Trigonal Sn7S5Se2 from first principles

Sn7S5Se2 was built from Pb7S5Se2 (R3m; itself made from PbS by substitution) by replacing Pb by Sn.

How was it computed?
Our DFT code relaxed the cell in r2SCAN, with our DFT code's soft PAW datasets, plane waves to 500 eV, Gaussian smearing of 0.02 eV. A copy was also relaxed with PBEsol (our DFT code), r2SCAN+SOC (our DFT code) and the hybrid B3LYP+SOC (our DFT code).

Computing times, on virtual CPUs of a shared AMD EPYC server
Method | k-points | One run
r2SCAN (our DFT code) | 7×7×7 | 1.9 min on 2 CPUs
PBEsol (our DFT code) | 7×7×7 | 81 s on 1 CPU
rMS-RPBEl (VASP) | 7×7×7 | not given
r2SCAN+SOC (our DFT code) | 7×7×7 | 77 s on 6 CPUs
HSE06 (our DFT code) | 4×4×4 | 78 s on 4 CPUs
B3LYP+SOC (our DFT code) | 4×4×4 | 4.2 min on 16 CPUs
One run is the wall time to compute the 14-atom cell from scratch, at fixed geometry with those k-points, plus any analysis of its bands, orbitals and charges, which differs between methods. Semilocal runs correct the energies, forces and stresses of HSE06 (our DFT code) and B3LYP+SOC (our DFT code) for a coarse k-mesh, and a single run's time leaves them out.

The formation energy's elemental references include the S8 molecule. B3LYP is a global hybrid with parameters that were fitted to molecules.

Where are the atoms?
Trigonal, R-3m (No. 166, hexagonal axes), with a = 4.151 Å, c = 71.097 Å
S 3b (0, 0, 1/2), 6c (0, 0, 0.0699), 6c (0, 0, 0.3566)
Se 6c (0, 0, 0.2150)
Sn 6c (0, 0, 0.2867), 6c (0, 0, 0.4265), 6c (0, 0, 0.1434), 3a (0, 0, 0)

What is known of its stability?
The polar vibrations of monochalcogenides of Ge, Sn or Pb are sensitive to the pseudopotential, the basis and, with a narrow gap or none, the k-mesh. Under one functional, two programs can differ on them by tens of cm⁻¹, and even on whether the cell is stable, so a difference between methods needn't come from the functional. At 0 K, r2SCAN finds it unstable, with imaginary vibration at the zone centre (down to 71i cm⁻¹), though PBEsol finds no imaginary vibration at the zone centre.

What does the calculation predict?
Property | Method and value
Band gap (eV) | r2SCAN gives 0.00, PBEsol gives 0.00, r2SCAN+SOC gives 0.16
Formation energy (eV/atom) | r2SCAN gives −0.409, PBEsol gives −0.463, r2SCAN+SOC gives −0.398
Volume per atom (Å³) | r2SCAN gives 25.26, PBEsol gives 24.38, r2SCAN+SOC gives 25.23, B3LYP+SOC gives 27.18
Bulk modulus (GPa) | PBEsol gives 59
Shear modulus (GPa) | PBEsol gives 32
Debye temperature from elasticity (K) | PBEsol gives 273
Highest TO phonon at Γ (cm⁻¹) | r2SCAN gives 225, PBEsol gives 224

It has no band gap in r2SCAN.